Relaxed structures: Ba2RuInO6

In Ba2RuInO6, one O atom in 18 was replaced by N, P or Cl. All runs used one cell of 30 atoms, in which the atoms and the lattice relaxed.

Ba2RuInO6 (Fm-3m), spin-polarized, not the ground state, relaxed in PBEsol:
{"group": "Fm-3m", "cell": {"a": 8.172}, "sites": [["Ba", "8c", 0.25, 0.25, 0.25], ["In", "4a", 0, 0, 0], ["O", "24e", 0, 0, 0.2614], ["Ru", "4b", 0, 0, 0.5]]}

N substituting for O in Ba2RuInO6 (Fm-3m), 1 in 18, spin-polarized, not the ground state, relaxed in r2SCAN:
{"group": "Fmm2", "cell": {"a": 8.246, "b": 24.749, "c": 8.192}, "sites": [["Ba", "8b", 0.25, 0.25, 0.0836], ["Ba", "16e", 0.2428, 0.0849, 0.5872], ["In", "4a", 0, 0, 0.3457], ["In", "8c", 0, 0.1668, 0.835], ["N", "4a", 0, 0, 0.056], ["O", "4a", 0, 0, 0.6005], ["O", "8c", 0, 0.0811, 0.8281], ["O", "8c", 0, 0.0875, 0.3283], ["O", "8c", 0, 0.1662, 0.5721], ["O", "8c", 0, 0.1675, 0.0949], ["O", "8c", 0, 0.2464, 0.3342], ["O", "8d", 0.2441, 0, 0.8234], ["O", "16e", 0.2379, 0.1675, 0.3333], ["Ru", "4a", 0, 0, 0.8517], ["Ru", "8c", 0, 0.167, 0.3324]]}

N substituting for O in Ba2RuInO6 (Fm-3m), 1 in 18, spin-polarized, not the ground state, relaxed in PBEsol:
{"group": "Fmm2", "cell": {"a": 8.198, "b": 24.6, "c": 8.146}, "sites": [["Ba", "8b", 0.25, 0.25, 0.0837], ["Ba", "16e", 0.2429, 0.0849, 0.5871], ["In", "4a", 0, 0, 0.344], ["In", "8c", 0, 0.1669, 0.835], ["N", "4a", 0, 0, 0.0596], ["O", "4a", 0, 0, 0.5999], ["O", "8c", 0, 0.0806, 0.8276], ["O", "8c", 0, 0.0874, 0.328], ["O", "8c", 0, 0.1658, 0.5723], ["O", "8c", 0, 0.1675, 0.0949], ["O", "8c", 0, 0.2463, 0.335], ["O", "8d", 0.242, 0, 0.8227], ["O", "16e", 0.2382, 0.1673, 0.3333], ["Ru", "4a", 0, 0, 0.8516], ["Ru", "8c", 0, 0.1668, 0.3324]]}

N substituting for O in Ba2RuInO6 (Fm-3m), 1 in 18, spin-polarized, not the ground state, relaxed in HSE06:
{"group": "Fmm2", "cell": {"a": 8.215, "b": 24.671, "c": 8.179}, "sites": [["Ba", "8b", 0.25, 0.25, 0.0839], ["Ba", "16e", 0.2419, 0.0851, 0.5882], ["In", "4a", 0, 0, 0.3477], ["In", "8c", 0, 0.1669, 0.8355], ["N", "4a", 0, 0, 0.0516], ["O", "4a", 0, 0, 0.6006], ["O", "8c", 0, 0.081, 0.8275], ["O", "8c", 0, 0.0878, 0.3275], ["O", "8c", 0, 0.1662, 0.5711], ["O", "8c", 0, 0.1677, 0.0963], ["O", "8c", 0, 0.246, 0.3346], ["O", "8d", 0.244, 0, 0.8223], ["O", "16e", 0.2369, 0.1675, 0.3335], ["Ru", "4a", 0, 0, 0.851], ["Ru", "8c", 0, 0.1671, 0.3325]]}

P substituting for O in Ba2RuInO6 (Fm-3m), 1 in 18, spin-polarized, not the ground state, relaxed in r2SCAN:
{"group": "Fmm2", "cell": {"a": 8.211, "b": 24.933, "c": 8.496}, "sites": [["Ba", "8b", 0.25, 0.25, 0.4109], ["Ba", "16e", 0.2384, 0.0906, 0.4097], ["In", "4a", 0, 0, 0.6468], ["In", "8c", 0, 0.1675, 0.1586], ["O", "4a", 0, 0, 0.4146], ["O", "8c", 0, 0.0821, 0.189], ["O", "8c", 0, 0.0909, 0.6526], ["O", "8c", 0, 0.1668, 0.8983], ["O", "8c", 0, 0.1708, 0.4274], ["O", "8c", 0, 0.2473, 0.6656], ["O", "8d", 0.2421, 0, 0.2046], ["O", "16e", 0.2394, 0.1685, 0.6631], ["P", "4a", 0, 0, 0.9314], ["Ru", "4a", 0, 0, 0.1784], ["Ru", "8c", 0, 0.1683, 0.6619]]}

P substituting for O in Ba2RuInO6 (Fm-3m), 1 in 18, spin-polarized, not the ground state, relaxed in PBEsol:
{"group": "Fmm2", "cell": {"a": 8.162, "b": 24.785, "c": 8.452}, "sites": [["Ba", "8b", 0.25, 0.25, 0.4093], ["Ba", "16e", 0.2384, 0.0908, 0.4087], ["In", "4a", 0, 0, 0.6477], ["In", "8c", 0, 0.1674, 0.1574], ["O", "4a", 0, 0, 0.4149], ["O", "8c", 0, 0.0817, 0.1919], ["O", "8c", 0, 0.0907, 0.6501], ["O", "8c", 0, 0.1664, 0.8974], ["O", "8c", 0, 0.1711, 0.4264], ["O", "8c", 0, 0.2472, 0.6659], ["O", "8d", 0.2422, 0, 0.2104], ["O", "16e", 0.2396, 0.1684, 0.6627], ["P", "4a", 0, 0, 0.932], ["Ru", "4a", 0, 0, 0.1807], ["Ru", "8c", 0, 0.1683, 0.6608]]}

P substituting for O in Ba2RuInO6 (Fm-3m), 1 in 18, spin-polarized, not the ground state, relaxed in HSE06:
{"group": "Fmm2", "cell": {"a": 8.172, "b": 24.861, "c": 8.482}, "sites": [["Ba", "8b", 0.25, 0.25, 0.4097], ["Ba", "16e", 0.2378, 0.0908, 0.4083], ["In", "4a", 0, 0, 0.6471], ["In", "8c", 0, 0.1675, 0.1571], ["O", "4a", 0, 0, 0.4154], ["O", "8c", 0, 0.0818, 0.1891], ["O", "8c", 0, 0.0915, 0.6527], ["O", "8c", 0, 0.1668, 0.897], ["O", "8c", 0, 0.1707, 0.4289], ["O", "8c", 0, 0.247, 0.6657], ["O", "8d", 0.2426, 0, 0.2078], ["O", "16e", 0.2387, 0.1685, 0.6629], ["P", "4a", 0, 0, 0.934], ["Ru", "4a", 0, 0, 0.1801], ["Ru", "8c", 0, 0.1684, 0.6613]]}

Cl substituting for O in Ba2RuInO6 (Fm-3m), 1 in 18, spin-polarized, not the ground state, relaxed in r2SCAN:
30
Lattice="4.2439 0 4.0785 4.26 0 -4.0951 -4.252 12.4444 0.0083" pbc="T T T"
O 4.654 4.148 -2.207
O 0.024 8.349 -2.118
Ba 2.078 1.812 -1.951
Ba 2.078 6.485 -1.951
Ba 2.107 10.39 -2.029
O -0.054 12.397 -1.94
O 2.065 4.148 -0.487
Ru 0.182 4.148 -0.069
In 4.026 4.148 -0.079
O 4.19 1.94 -0.006
O 0.156 2.088 -0.027
O 0.156 6.208 -0.027
O 4.19 6.357 -0.006
O -2.264 8.307 -0.018
In -0.036 8.314 0.02
Ru 4.231 8.332 0.006
O 4.263 10.294 0.004
O 0.011 10.446 0.013
Ru -0.021 12.409 0.014
O 1.988 12.433 -0.027
In 4.216 12.426 0.012
O 2.246 8.383 0.053
O -2.006 12.358 0.061
Cl 6.415 4.148 0.31
Ba 2.104 1.97 2.023
Ba 2.104 6.327 2.023
O 0.016 12.392 1.969
O 3.934 4.148 2.102
O -0.062 8.344 2.146
Ba 2.099 10.35 2.058

Cl substituting for O in Ba2RuInO6 (Fm-3m), 1 in 18, spin-polarized, not the ground state, relaxed in PBEsol:
30
Lattice="4.2012 0 4.059 4.2192 0 -4.0778 -4.2102 12.3802 0.0094" pbc="T T T"
O 4.715 4.127 -2.209
O 0.041 8.297 -2.093
Ba 2.084 10.344 -2.014
Ba 2.058 1.761 -1.947
Ba 2.058 6.493 -1.947
O -0.083 12.343 -1.937
O 2.027 4.127 -0.59
O 6.19 0.006 -0.053
Ru 0.195 4.127 -0.087
In 3.992 4.127 -0.1
O 4.15 1.946 -0.005
O 0.13 2.133 -0.039
O 0.13 6.12 -0.039
O 4.15 6.307 -0.005
O -2.23 8.248 -0.034
In -0.03 8.278 0.026
Ru 4.186 8.279 0.009
O 4.22 10.228 0.007
O 0.01 10.406 0.016
Ru -0.024 12.354 0.018
In 4.18 12.355 0.016
O 2.198 8.322 0.081
O -2.012 12.312 0.091
Cl 6.378 4.127 0.378
Ba 2.095 1.952 2.035
Ba 2.095 6.302 2.035
O 0.032 12.336 1.975
O 3.836 4.127 2.079
O -0.092 8.291 2.131
Ba 2.075 10.289 2.055

Cl substituting for O in Ba2RuInO6 (Fm-3m), 1 in 18, spin-polarized, not the ground state, relaxed in HSE06:
30
Lattice="4.2384 0 4.0618 4.2567 0 -4.0807 -4.2475 12.3934 0.0095" pbc="T T T"
O 4.653 4.131 -2.204
O 0.027 8.319 -2.118
Ba 2.1 10.348 -2.022
Ba 2.066 1.805 -1.935
Ba 2.066 6.457 -1.935
O -0.054 12.343 -1.926
O 2.067 4.131 -0.475
Ru 0.185 4.131 -0.069
In 4.023 4.131 -0.082
O 4.182 1.915 -0.008
O 0.168 2.077 -0.028
O 0.168 6.185 -0.028
O 4.182 6.347 -0.008
O -2.276 8.274 -0.018
In -0.046 8.278 0.02
Ru 4.225 8.301 0.004
O 2.263 8.352 0.05
O 4.261 10.247 0.002
O 0.014 10.409 0.012
Ru -0.022 12.355 0.014
O 1.972 12.381 -0.028
In 4.201 12.378 0.011
O -1.984 12.304 0.059
Cl 6.413 4.131 0.309
Ba 2.095 1.968 2.009
Ba 2.095 6.294 2.009
Ba 2.091 10.307 2.049
O 0.018 12.337 1.953
O 3.94 4.131 2.099
O -0.064 8.313 2.146
